Relaxed structures: Bi2Sb2Se3Te3

Films of Bi2Sb2Se3Te3 with (010) faces were cut to different thicknesses. Each has the bulk's composition, and bare surfaces. Indices refer to the conventional cell of the ordered crystal (Cm). The in-plane lattice was held at the bulk's, and all atoms relaxed.

Bi2Sb2Se3Te3 (Cm), relaxed in PBE (Quantum ESPRESSO):
{"group": "Cm", "cell": {"a": 21.33, "b": 4.254, "c": 7.352, "beta": 95.68}, "sites": [["Bi", "2a", 0.0919, 0, 0.697], ["Bi", "2a", 0.4137, 0, 0.8147], ["Sb", "2a", 0.0959, 0.5, 0.187], ["Sb", "2a", 0.3987, 0.5, 0.3134], ["Se", "2a", 0.0023, 0, 0.9964], ["Se", "2a", 0.1616, 0, 0.3674], ["Se", "2a", 0.338, 0.5, 0.6192], ["Te", "2a", 0.1805, 0.5, 0.8904], ["Te", "2a", 0.3188, 0, 0.1238], ["Te", "2a", 0.4987, 0, 0.4908]]}

The (010) surface of Bi2Sb2Se3Te3 (Cm), 4.2 Å film, relaxed in PBE (Quantum ESPRESSO):
20
Lattice="7.3516 -0.0024 0 -2.1184 21.2283 0 0 0 15.1001" pbc="T T F"
Te 3.724 0.106 4.918
Bi 0.78 1.891 5.291
Sb 4.448 19.264 5.277
Te -0.645 17.502 5.423
Te 5.84 3.763 5.563
Se 3.115 17.848 6.944
Sb 4.383 1.92 7.031
Se 2.151 3.341 7.044
Bi 0.817 19.377 6.989
Se 5.228 21.117 7.009
Bi 1.877 8.763 8.112
Se 6.287 10.503 8.091
Sb 3.324 12.534 8.069
Se 1.091 13.956 8.056
Se 4.175 7.233 8.156
Te 4.78 14.377 9.537
Te 0.414 6.887 9.677
Sb 5.507 8.65 9.824
Bi -0.28 12.505 9.809
Te 2.665 10.72 10.182

The (010) surface of Bi2Sb2Se3Te3 (Cm), 6.3 Å film, relaxed in PBE (Quantum ESPRESSO):
30
Lattice="7.3516 -0.0024 0 -2.1184 21.2283 0 0 0 17.2002" pbc="T T F"
Te 3.731 0.09 6.412
Te 5.98 3.706 6.545
Bi 1.677 8.424 6.539
Bi 0.898 2.047 6.607
Se -1.046 10.501 6.648
Sb 3.586 12.766 6.612
Se 1.437 13.997 6.555
Te -0.917 17.489 6.577
Se 3.93 7.176 6.691
Sb 4.319 19.166 6.671
Se 7.34 0.025 8.6
Sb 4.584 1.906 8.6
Se 2.286 3.459 8.6
Te 0.173 6.849 8.6
Sb 5.315 8.892 8.6
Te 2.66 10.622 8.6
Bi -0.06 12.286 8.6
Te 4.96 14.382 8.6
Se 2.972 17.865 8.6
Bi 0.577 19.538 8.6
Se 3.93 7.176 10.509
Sb 4.319 19.166 10.529
Bi 0.898 2.047 10.593
Se -1.046 10.501 10.552
Sb 3.586 12.766 10.588
Se 1.437 13.997 10.646
Te -0.917 17.489 10.623
Te 5.98 3.706 10.656
Bi 1.677 8.424 10.661
Te 3.731 0.09 10.788

The (010) surface of Bi2Sb2Se3Te3 (Cm), 8.4 Å film, relaxed in PBE (Quantum ESPRESSO):
40
Lattice="7.3516 -0.0024 0 -2.1184 21.2283 0 0 0 19.3003" pbc="T T F"
Te 5.905 3.342 4.881
Te 1.53 20.855 5.095
Bi 0.889 1.467 5.151
Sb 4.275 18.91 5.631
Te -0.885 17.067 5.819
Se 2.228 3.216 6.705
Sb 4.562 1.839 6.811
Se 4.19 7.704 7.125
Se 5.165 21.004 7.144
Bi 1.835 9.144 7.304
Bi 0.575 19.045 7.345
Se 2.974 17.607 7.419
Se -1.01 10.929 7.73
Sb 3.468 13.091 7.974
Se 1.182 14.377 8.115
Te 0.482 7.158 8.911
Sb 5.429 8.837 9.1
Te 5.862 3.833 9.268
Bi 0.962 2.032 9.526
Te 2.715 10.801 9.586
Te 3.775 0.187 9.714
Bi -0.097 12.646 9.774
Te 4.802 14.447 10.033
Sb 4.37 19.451 10.201
Te -0.578 17.772 10.39
Se 2.241 3.763 11.185
Sb 4.527 2.477 11.326
Se 0.05 0.315 11.57
Se 4.033 6.993 11.881
Bi 1.634 8.431 11.955
Bi 0.775 19.758 11.996
Se 6.224 10.39 12.156
Se 3.13 18.318 12.176
Sb 3.503 12.454 12.489
Se 1.169 13.83 12.595
Te 0.174 6.453 13.481
Sb 5.334 8.295 13.67
Bi -0.17 12.081 14.149
Te 2.589 10.241 14.205
Te 4.846 13.956 14.419
